Relaxed structures: GeSi5N8

One point defect at a time was put into GeSi5N8: Si vacancy (site 2 of 5); O interstitial; F interstitial. The perfect cell has 28 atoms. Its lattice was held, and the atoms relaxed.

A neutral Si vacancy (site 2 of 5) in GeSi5N8 (Pm), 28-atom cell, spin-polarized, relaxed in PBE (VASP):
27
Lattice="0 -5.9094 0 7.7544 0 0.0135 -3.8655 2.9547 6.6803" pbc="T T T"
N 5.252 -2.95 0.211
N 5.252 -0.005 0.211
Si 5.221 -4.432 1.134
Si 5.252 -1.477 1.158
Si 2.337 -1.477 1.501
N 1.514 -2.887 2
N 1.514 -0.067 2
N -1.059 -4.432 2.05
N -1.115 -1.477 2.146
N 3.998 -4.432 2.343
N 3.907 -1.477 2.262
Ge -0.172 -2.955 2.653
Ge -0.172 0 2.653
Si 4.078 -1.477 4.015
Si 4.056 1.477 4.063
N -0.003 -2.984 4.499
N 4.877 -2.954 4.543
N -0.003 0.029 4.499
N 4.877 -0.001 4.543
N 2.459 -1.477 4.713
N 2.462 1.477 4.754
Si 1.607 -2.957 5.159
Si 1.607 0.003 5.159
Si -1.424 -2.943 5.529
Si -1.424 -0.011 5.529
N -1.33 -1.477 6.394
N -1.414 1.477 6.45

A neutral O interstitial in GeSi5N8 (Pm), 28-atom cell, relaxed in PBE (VASP):
29
Lattice="0 -5.9094 0 7.7544 0 0.0135 -3.8655 2.9547 6.6803" pbc="T T T"
O 0.898 -4.459 0.195
N 5.223 -2.988 0.197
N 5.223 -0.024 0.197
Si 5.221 -1.506 1.135
Si 5.2 -4.46 1.151
Si 2.139 -4.46 1.564
Si 2.29 -1.506 1.596
N -1.135 -4.46 2.136
N -1.103 -1.506 2.082
N 3.81 -4.46 2.192
N 1.529 -2.943 2.166
N 3.892 -1.506 2.238
N 1.528 -0.068 2.164
Ge -0.241 -2.975 2.683
Ge -0.241 -0.036 2.683
Si 4.051 1.449 3.924
Si 4.079 -1.506 3.978
N 4.913 -2.999 4.428
N 4.913 -0.013 4.428
N -0.011 -2.986 4.521
N -0.011 -0.026 4.52
N 2.481 -1.506 4.714
N 2.48 1.449 4.721
Si 1.627 -2.981 5.147
Si 1.626 -0.031 5.147
Si -1.45 -3.049 5.463
Si -1.45 0.037 5.463
N -1.526 -1.506 6.39
N -1.509 1.449 6.497

A neutral F interstitial in GeSi5N8 (Pm), 28-atom cell, spin-polarized, relaxed in PBE (VASP):
29
Lattice="0 -5.9094 0 7.7544 0 0.0135 -3.8655 2.9547 6.6803" pbc="T T T"
N 5.312 -2.947 0.2
N 5.31 0.008 0.231
Si 5.276 -4.423 1.15
Si 5.276 -1.471 1.15
Si 2.308 -4.405 1.58
Si 2.308 -1.489 1.58
N -1.072 -4.422 2.138
N 1.49 -2.947 2.079
N -1.072 -1.472 2.138
N 1.595 0.008 2.131
N 3.911 -4.424 2.22
N 3.911 -1.47 2.22
Ge -0.174 0.008 2.647
Ge -0.245 -2.947 2.794
Si 4.108 -1.472 3.946
Si 4.108 1.487 3.946
N 4.998 -2.947 4.269
N 0.024 0.008 4.506
N 4.928 0.008 4.486
N -0.053 -2.947 4.639
N 2.495 -1.477 4.688
N 2.495 1.493 4.688
Si 1.667 0.008 5.145
Si 1.643 -2.947 5.187
Si -1.404 0.008 5.534
Si -1.831 -2.947 5.75
F -3.41 -2.947 6.549
N -1.406 -1.423 6.516
N -1.406 1.439 6.516
